Relaxed structures: MgInVO4

In MgInVO4, one In atom in 4 was replaced by Cd or Pb. All runs used one cell of 28 atoms, in which the atoms and the lattice relaxed.

MgInVO4 (Imma), spin-polarized, relaxed in r2SCAN (VASP):
{"group": "Imma", "cell": {"a": 6.04, "b": 6.206, "c": 8.806}, "sites": [["In", "4a", 0, 0, 0], ["Mg", "4e", 0, 0.25, 0.6222], ["O", "8h", 0, 0.0258, 0.2503], ["O", "8i", 0.2432, 0.25, 0.0147], ["V", "4c", 0.25, 0.25, 0.25]]}

MgInVO4 (Imma), spin-polarized, relaxed in PBEsol (VASP):
{"group": "Imma", "cell": {"a": 5.915, "b": 6.224, "c": 8.855}, "sites": [["In", "4a", 0, 0, 0], ["Mg", "4e", 0, 0.25, 0.6242], ["O", "8h", 0, 0.0234, 0.2485], ["O", "8i", 0.2469, 0.25, 0.0196], ["V", "4c", 0.25, 0.25, 0.25]]}

Cd substituting for In in MgInVO4 (Imma), 1 in 4, spin-polarized, relaxed in r2SCAN (VASP):
{"group": "P2/m", "cell": {"a": 6.213, "b": 6.016, "c": 8.812, "beta": 90.34}, "sites": [["Cd", "1d", 0.5, 0, 0], ["In", "1a", 0, 0, 0], ["In", "1f", 0, 0.5, 0.5], ["In", "1h", 0.5, 0.5, 0.5], ["Mg", "2m", 0.2495, 0, 0.6196], ["Mg", "2n", 0.2466, 0.5, 0.8792], ["O", "2m", 0.0166, 0, 0.248], ["O", "2m", 0.4643, 0, 0.2644], ["O", "2n", 0.0282, 0.5, 0.2533], ["O", "2n", 0.4843, 0.5, 0.2521], ["O", "4o", 0.2396, 0.2541, 0.0265], ["O", "4o", 0.2481, 0.2562, 0.48], ["V", "4o", 0.252, 0.2486, 0.248]]}

Cd substituting for In in MgInVO4 (Imma), 1 in 4, spin-polarized, relaxed in PBEsol (VASP):
{"group": "P2/m", "cell": {"a": 6.207, "b": 5.908, "c": 8.897, "beta": 90.22}, "sites": [["Cd", "1d", 0.5, 0, 0], ["In", "1a", 0, 0, 0], ["In", "1f", 0, 0.5, 0.5], ["In", "1h", 0.5, 0.5, 0.5], ["Mg", "2m", 0.2499, 0, 0.6206], ["Mg", "2n", 0.2462, 0.5, 0.8787], ["O", "2m", 0.0209, 0, 0.2495], ["O", "2m", 0.4663, 0, 0.2635], ["O", "2n", 0.0259, 0.5, 0.2542], ["O", "2n", 0.4807, 0.5, 0.2521], ["O", "4o", 0.2398, 0.2553, 0.0279], ["O", "4o", 0.2489, 0.254, 0.4781], ["V", "4o", 0.2518, 0.2481, 0.2484]]}

Pb substituting for In in MgInVO4 (Imma), 1 in 4, spin-polarized, relaxed in r2SCAN (VASP):
{"group": "P2/m", "cell": {"a": 6.293, "b": 6.053, "c": 8.884, "beta": 91.89}, "sites": [["In", "1a", 0, 0, 0], ["In", "1f", 0, 0.5, 0.5], ["In", "1h", 0.5, 0.5, 0.5], ["Mg", "2m", 0.2528, 0, 0.6176], ["Mg", "2n", 0.245, 0.5, 0.8788], ["O", "2m", 0.0067, 0, 0.2474], ["O", "2m", 0.4492, 0, 0.2707], ["O", "2n", 0.0225, 0.5, 0.2578], ["O", "2n", 0.4812, 0.5, 0.2524], ["O", "4o", 0.2257, 0.264, 0.0339], ["O", "4o", 0.2472, 0.2587, 0.4824], ["Pb", "1d", 0.5, 0, 0], ["V", "4o", 0.2422, 0.2514, 0.2518]]}

Pb substituting for In in MgInVO4 (Imma), 1 in 4, spin-polarized, relaxed in PBEsol (VASP):
{"group": "P2/m", "cell": {"a": 6.276, "b": 5.941, "c": 8.968, "beta": 91.74}, "sites": [["In", "1a", 0, 0, 0], ["In", "1f", 0, 0.5, 0.5], ["In", "1h", 0.5, 0.5, 0.5], ["Mg", "2m", 0.2529, 0, 0.6197], ["Mg", "2n", 0.2449, 0.5, 0.8791], ["O", "2m", 0.0156, 0, 0.2489], ["O", "2m", 0.4473, 0, 0.2662], ["O", "2n", 0.0162, 0.5, 0.2578], ["O", "2n", 0.481, 0.5, 0.252], ["O", "4o", 0.2269, 0.2659, 0.0346], ["O", "4o", 0.2484, 0.2572, 0.4809], ["Pb", "1d", 0.5, 0, 0], ["V", "4o", 0.2436, 0.2585, 0.2516]]}
